Magnetic moments of Er2Ti6Fe7In15 (C2)

The starting structure is that of Ti8Rh7Al15 (Imm2), with the Ti on one of its sites replaced by Er, Rh replaced by Fe, and Al replaced by In.

VASP relaxed the atoms and the lattice in PBE, with PBE PAW potentials (Ti_pv, Fe_pv, In_d, Er_3), a 520 eV cutoff, Gaussian smearing of 0.1 eV and 4×4×4 k-points along the computed cell's own vectors. The spins are collinear and spin–orbit coupling is left out, so no moment has an orbital part. An atom's moment is the part within a sphere round it, so the atoms' moments needn't add up to the cell's. In a test, such moments on V to Ni lay typically 0.2 to 0.4 μB from measured ordered moments. In a test, a search of spin orders like the one below ended with antiparallel spins for three in four known antiferromagnets, and with parallel ones for seven in eight ferromagnets.

Computing times, on virtual CPUs of a shared server
Method | k-points | Work | Runs | Total CPU time
PBE (VASP) | 4×4×4 | 1 cell of 30 atoms, relaxed | 9 | 58 h
A total includes any relaxation, mostly from another method's geometry, and further runs for band edges, spin states, other properties or references, whose cells and meshes can differ.

A machine-learned potential finds that the relaxed structure, once disturbed, distorts and gains about 11 meV per atom or more. The relaxed crystal lies within 0.1 Å of the higher symmetry Imm2. In a test of crystals so near a higher symmetry, about one in twenty had stopped over 1 meV per atom short of its minimum. The 4f electrons of Er are frozen in the core, as in Er³⁺, so no computed moment includes theirs. By Hund's rules the free ion has 9 μB, from spin and orbit together, and a crystal's field can lower that. The PBE formation energy is against the pure elements, each relaxed by the same method, and has no fitted corrections. In a test on known compounds, such values lay typically 0.05 eV per atom from measured enthalpies, and over 0.18 in one case of ten.

The crystal is monoclinic (C2). Its 30-atom cell in fractional coordinates:
a, b, c = 9.328, 9.328, 9.297 Å; α, β, γ = 120.64°, 120.02°, 89.63°
Ti 0.7856 0.738 0.5276
Ti 0.2082 0.7288 0.9496
Ti 0.7854 0.2854 0.5
Ti 0.2104 0.258 0.4724
Ti 0.7792 0.2586 0.0504
Ti 0.2336 0.7336 0.5
Fe 0.5019 0.0029 0.9961
Fe 0.0072 0.9973 0.502
Fe 0.4988 0.4988 0
Fe 0.0068 0.5058 0.0039
Fe 0.4953 0.5051 0.498
Fe 0.0001 0.0001 0
Fe 0.4887 0.9887 0.5
In 0.0065 0.5065 0.5
In 0.8468 0.6448 0.7955
In 0.8493 0.0513 0.2045
In 0.4268 0.6402 0.7884
In 0.8518 0.6384 0.2116
In 0.1465 0.3521 0.1981
In 0.154 0.9483 0.8019
In 0.566 0.3596 0.2111
In 0.1485 0.3549 0.7889
In 0.1268 0.8735 0.253
In 0.6204 0.8738 0.747
In 0.3821 0.1312 0.7487
In 0.3825 0.6334 0.2513
In 0.8587 0.1252 0.7344
In 0.3908 0.1243 0.2656
Er 0.6212 0.8757 0.2552
Er 0.6205 0.366 0.7448

Spin moments in μB, without the 4f electrons of Er, in the same order of atoms:
PBE: −0.23 0.23 −0.36 −0.23 0.23 0.04 2.01 −2.09 1.70 2.01 −2.09 2.23 −1.97 −0.01 −0.01 −0.01 −0.02 −0.02 −0.01 −0.01 −0.01 −0.01 0.00 0.00 0.01 0.01 0.00 0.00 −0.02 −0.02

Net spin moment of the 30-atom cell, without the 4f electrons of Er: PBE gives 1.27 μB
Formation energy: PBE gives 0.031 eV/atom
Volume: PBE gives 18.94 Å³ per atom

In PBE the state given has antiparallel spins that don't cancel, and no gap or one of under 0.1 eV. Its spins started with sizes of 3 μB on Fe. The crystal was first relaxed from a start with parallel spins, and two other patterns of signs were then tried at that geometry. The lower lay 56 meV per atom of Fe below the first state, so it was relaxed in its turn and is the one given. The first had antiparallel spins that don't cancel, with a net moment of 8.76 μB for this cell. An order that wasn't tried may lie lower. The relaxation kept the symmetry of the atoms and their starting spins. Any distortions of under 0.02 Å were then averaged out. The crystal started in the space group Imm2 and ended in C2. That change may belong to this one state at 0 K, and need not be seen in a sample.

As the formation energy is positive, the crystal is unstable against its elements in this method.